Crystal record: Li2GeO3 (Imm2)

Li2GeO3 was built from Cu2GeO3 (Imm2) by replacing Cu by Li.

We optimised the atoms and lattice with plane-wave r2SCAN in our DFT code, keeping the symmetry. We then ran RPA@r2SCAN (VASP) on the result. For comparison we relaxed it with the hybrid HSE06 (our DFT code) and PBEsol (our DFT code).

Computing times, on virtual CPUs of a shared Intel Xeon server
Method | k-points | One run
r2SCAN (our DFT code) | 11×11×11 | 2.8 min on 1 CPU
r2SCAN (VASP) | 11×11×11 | not given
PBEsol (our DFT code) | 11×11×11 | 1.7 min on 1 CPU
r2SCAN+D3(BJ)-ATM (our DFT code) | 11×11×11 | 1.8 min on 1 CPU
HSEsol (our DFT code) | 6×6×6 | 2.2 min on 1 CPU
HSE06 (our DFT code) | 10×10×10 | 86 s on 6 CPUs
RPA@r2SCAN (VASP) | n/a | not given
One run is the wall time to compute the 6-atom cell from scratch, at fixed geometry with those k-points, plus any analysis of its bands, orbitals and charges, which differs between methods. The RPA's time for a cell covers about twenty starts of its program, on the primitive cell and several k-meshes, which count as one run.

The RPA's numerical error is about 5 meV per atom in a crystal with a clear gap and 15 in one without, or at times three times that, so it doesn't resolve smaller differences.

The crystal is orthorhombic (Imm2). Its primitive cell in POSCAR format:
Li2GeO3
1.0
-3.0107 0 0
0 0 -4.3982
1.5053 -4.7259 -2.1991
O Li Ge
3 2 1
Direct
0.5 0.7838 0
0.8455 0.3852 0.691
0.1545 0.0761 0.309
0.6754 0.3184 0.3508
0.3246 0.6692 0.6492
0 0.025 0

Li has 4 O at 1.91 to 2.09 Å; Ge has 4 O at 1.72 to 1.84 Å.

Band gap (eV): r2SCAN gives 3.57, HSE06 gives 4.78, PBEsol gives 2.83
Formation energy (eV/atom): r2SCAN gives −2.086, HSE06 gives −1.992, PBEsol gives −1.979, RPA@r2SCAN gives −2.153
Volume per atom (Å³): r2SCAN gives 10.43, HSE06 gives 10.50, PBEsol gives 10.51
Harmonic-mean electron mass (m_e): r2SCAN gives 0.478, HSE06 gives 0.474, PBEsol gives 0.468
Harmonic-mean hole mass (m_e): r2SCAN gives 2.19, HSE06 gives 2.11, PBEsol gives 2.16

In r2SCAN the gap is indirect; the valence edge is mainly O p. The force field rigid-ion Morse has no result, as it relaxes the crystal to another structure.

At 0 K, the machine-learned potential MACE-MPA-0 finds no imaginary vibration in a supercell of 24 atoms.